Relaxed structures: RuCo2Ni2Si10

In RuCo2Ni2Si10 at 12 GPa, every Ni atom was replaced by Pd or Pt. Each began in the structure of RuCo2Ni2Si10, and the atoms and the lattice relaxed at 12 GPa within its symmetry.

RuCo2Ni2Si10 (I4mm), at 12 GPa, relaxed in revTPSS (VASP):
{"group": "I4mm", "cell": {"a": 3.687, "c": 27.155}, "sites": [["Co", "2a", 0, 0, 0.2024], ["Co", "2a", 0, 0, 0.6053], ["Ni", "2a", 0, 0, 0.394], ["Ni", "2a", 0, 0, 0.7987], ["Ru", "2a", 0, 0, 0.999], ["Si", "4b", 0, 0.5, 0.0576], ["Si", "4b", 0, 0.5, 0.1532], ["Si", "4b", 0, 0.5, 0.2486], ["Si", "4b", 0, 0.5, 0.3465], ["Si", "4b", 0, 0.5, 0.4444]]}

RuCo2Ni2Si10 (I4mm), at 12 GPa, relaxed in PBE (CP2K):
{"group": "I4mm", "cell": {"a": 3.731, "c": 27.247}, "sites": [["Co", "2a", 0, 0, 0.2023], ["Co", "2a", 0, 0, 0.6051], ["Ni", "2a", 0, 0, 0.3943], ["Ni", "2a", 0, 0, 0.7987], ["Ru", "2a", 0, 0, 0.9992], ["Si", "4b", 0, 0.5, 0.0573], ["Si", "4b", 0, 0.5, 0.1529], ["Si", "4b", 0, 0.5, 0.2484], ["Si", "4b", 0, 0.5, 0.3467], ["Si", "4b", 0, 0.5, 0.445]]}

RuCo2Pd2Si10 (I4mm), at 12 GPa, relaxed in PBEsol (VASP):
{"group": "I4mm", "cell": {"a": 3.71, "c": 29.019}, "sites": [["Co", "2a", 0, 0, 0.1952], ["Co", "2a", 0, 0, 0.6046], ["Pd", "2a", 0, 0, 0.4008], ["Pd", "2a", 0, 0, 0.7926], ["Ru", "2a", 0, 0, 0.0062], ["Si", "4b", 0, 0.5, 0.06], ["Si", "4b", 0, 0.5, 0.1491], ["Si", "4b", 0, 0.5, 0.2382], ["Si", "4b", 0, 0.5, 0.347], ["Si", "4b", 0, 0.5, 0.4559]]}

RuCo2Pd2Si10 (I4mm), at 12 GPa, relaxed in revTPSS (VASP):
{"group": "I4mm", "cell": {"a": 3.675, "c": 29.493}, "sites": [["Co", "2a", 0, 0, 0.1949], ["Co", "2a", 0, 0, 0.605], ["Pd", "2a", 0, 0, 0.401], ["Pd", "2a", 0, 0, 0.7922], ["Ru", "2a", 0, 0, 0.0064], ["Si", "4b", 0, 0.5, 0.0608], ["Si", "4b", 0, 0.5, 0.1492], ["Si", "4b", 0, 0.5, 0.2376], ["Si", "4b", 0, 0.5, 0.3468], ["Si", "4b", 0, 0.5, 0.4559]]}

RuCo2Pd2Si10 (I4mm), at 12 GPa, relaxed in PBE (CP2K):
{"group": "I4mm", "cell": {"a": 3.736, "c": 29.329}, "sites": [["Co", "2a", 0, 0, 0.195], ["Co", "2a", 0, 0, 0.6047], ["Pd", "2a", 0, 0, 0.4011], ["Pd", "2a", 0, 0, 0.7923], ["Ru", "2a", 0, 0, 0.0064], ["Si", "4b", 0, 0.5, 0.0602], ["Si", "4b", 0, 0.5, 0.149], ["Si", "4b", 0, 0.5, 0.2379], ["Si", "4b", 0, 0.5, 0.347], ["Si", "4b", 0, 0.5, 0.4562]]}

RuCo2Pt2Si10 (I4mm), at 12 GPa, relaxed in PBEsol (VASP):
{"group": "I4mm", "cell": {"a": 3.746, "c": 28.718}, "sites": [["Co", "2a", 0, 0, 0.195], ["Co", "2a", 0, 0, 0.6045], ["Pt", "2a", 0, 0, 0.4006], ["Pt", "2a", 0, 0, 0.793], ["Ru", "2a", 0, 0, 0.0064], ["Si", "4b", 0, 0.5, 0.0598], ["Si", "4b", 0, 0.5, 0.1488], ["Si", "4b", 0, 0.5, 0.2381], ["Si", "4b", 0, 0.5, 0.3472], ["Si", "4b", 0, 0.5, 0.4563]]}

RuCo2Pt2Si10 (I4mm), at 12 GPa, relaxed in revTPSS (VASP):
{"group": "I4mm", "cell": {"a": 3.715, "c": 29.077}, "sites": [["Co", "2a", 0, 0, 0.1948], ["Co", "2a", 0, 0, 0.6048], ["Pt", "2a", 0, 0, 0.4006], ["Pt", "2a", 0, 0, 0.7927], ["Ru", "2a", 0, 0, 0.0064], ["Si", "4b", 0, 0.5, 0.0605], ["Si", "4b", 0, 0.5, 0.149], ["Si", "4b", 0, 0.5, 0.2378], ["Si", "4b", 0, 0.5, 0.3469], ["Si", "4b", 0, 0.5, 0.4561]]}

RuCo2Pt2Si10 (I4mm), at 12 GPa, relaxed in PBE (CP2K):
{"group": "I4mm", "cell": {"a": 3.782, "c": 28.819}, "sites": [["Co", "2a", 0, 0, 0.195], ["Co", "2a", 0, 0, 0.6045], ["Pt", "2a", 0, 0, 0.4004], ["Pt", "2a", 0, 0, 0.793], ["Ru", "2a", 0, 0, 0.0065], ["Si", "4b", 0, 0.5, 0.0599], ["Si", "4b", 0, 0.5, 0.1489], ["Si", "4b", 0, 0.5, 0.2383], ["Si", "4b", 0, 0.5, 0.3471], ["Si", "4b", 0, 0.5, 0.4561]]}
